La2AgAu3Si4 (C222)

This crystal was modelled from LaAg2Si2 (I4/mmm) by replacing 75% of the Ag by Au in an ordered pattern.

How was it computed?
We optimised the atoms and lattice with plane-wave r2SCAN, keeping the symmetry. For comparison we relaxed it with PBEsol and the machine-learned potential PET-OMat-S.

Computing times, on virtual CPUs of a shared AMD EPYC server
Method | k-points | One run
r2SCAN | 7×6×7 | 2 min on 1 CPU
PBEsol | 7×6×7 | 1.7 min on 1 CPU
PET-OMat-S | n/a | under 1 s on 1 CPU
One run is the wall time to compute the 10-atom cell from scratch, at fixed geometry with those k-points, plus any analysis of its bands, orbitals and charges, which differs between methods.

The density of states is a broadened average over interpolated bands, and can be 20% or more from the value at the Fermi level itself.

What does the calculation predict?
Formation energy (eV/atom): r2SCAN gives −0.650, PBEsol gives −0.682, PET-OMat-S gives −0.635
Volume per atom (Å³): r2SCAN gives 19.60, PBEsol gives 19.04, PET-OMat-S gives 19.77
Bulk modulus (GPa): PBEsol gives 119, PET-OMat-S gives 105
Density of states within 0.4 eV of E_F (states/eV per atom): r2SCAN gives 0.25, PBEsol gives 0.26
Shear modulus (GPa): PBEsol gives 60, PET-OMat-S gives 51
Debye temperature from elasticity (K): PBEsol gives 313, PET-OMat-S gives 291

It has no band gap in r2SCAN, and the states at the Fermi level are mainly Si p and La d.

What is known of its stability?
At 0 K, r2SCAN finds no imaginary vibration at the zone centre. Its r2SCAN energy of mixing from LaAg2Si2 and LaAu2Si2 in the I4/mmm structure is −6 meV/atom.

Where are the atoms?
The crystal is orthorhombic, C222 (No. 21), with a = 6.168 Å, b = 10.340 Å, c = 6.146 Å. Its sites are Si 8l (0.249, 0.1361, 0.247); Au 2b (0, 1/2, 0), 2d (0, 0, 1/2), 2a (0, 0, 0); Ag 2c (0, 1/2, 1/2); La 4k (1/4, 3/4, 0.250).